Crystal record: Sn3CdO4 (Cm)

Sn3CdO4 was modelled from Sn3GeO4 (Cm; itself made from SnO by substitution) by replacing Ge by Cd.

How was it computed?
VASP relaxed the cell in rev-vdW-DF2, with PBE PAW potentials (O, Cd, Sn_d), a 520 eV cutoff, Gaussian smearing of 0.02 eV. That geometry also served for the hybrid r2SCAN0 (VASP) and r2SCAN+rVV10 (VASP).

Computing times, on virtual CPUs of a shared server
Method | k-points | One run
rev-vdW-DF2 (VASP) | 8×8×2 | 3.7 min on 1 CPU
r2SCAN+rVV10 (VASP) | 8×8×2 | 5.3 min on 2 CPUs
r2SCAN0 (VASP) | 4×4×1 | 6.7 min on 1 CPU
One run is the wall time to compute the 8-atom cell from scratch, at fixed geometry with those k-points, plus any analysis of its bands, orbitals and charges, which differs between methods.

An atom moved by 1.3 Å as the cell relaxed, so its bonds may not be those that it was built with. The cell's proportions changed by 30% as it relaxed. A machine-learned potential finds that this structure, once disturbed, distorts and gains at least 54 meV per atom. The r2SCAN0 k-mesh misses a band edge, which was reached by a step of 0.16 eV along the rev-vdW-DF2 bands. In rev-vdW-DF2, the conduction edge lies off the points of symmetry and was only roughly located, which at times puts the electron mass 10% or more off.

Where are the atoms?
data_Sn3CdO4
_symmetry_space_group_name_H-M 'Cm'
_symmetry_Int_Tables_number 8
_cell_length_a 5.15
_cell_length_b 4.569
_cell_length_c 11.4
_cell_angle_alpha 90
_cell_angle_beta 99.87
_cell_angle_gamma 90
loop_
_atom_site_label
_atom_site_fract_x
_atom_site_fract_y
_atom_site_fract_z
O1 0.3304 0 0.9702
O2 0.0349 0 0.4424
O3 0.8097 0 0.8113
O4 0.4317 0 0.3047
Cd1 0.7842 0 0.0073
Sn1 0.4759 0 0.5094
Sn2 0.2072 0 0.7796
Sn3 0.0091 0 0.2583

What does the calculation predict?
Band gap (eV): rev-vdW-DF2 gives 0.86, r2SCAN0 gives 2.23, r2SCAN+rVV10 gives 1.01
Formation energy (eV/atom): rev-vdW-DF2 gives −1.254
Volume per atom (Å³): rev-vdW-DF2 gives 16.52
Harmonic-mean electron mass (m_e): rev-vdW-DF2 gives 0.364

In rev-vdW-DF2 the gap is indirect; the valence edge is mainly O p and Sn s. Local-orbital LDA in the program SIESTA has no result, as its relaxation didn't settle in 14 steps.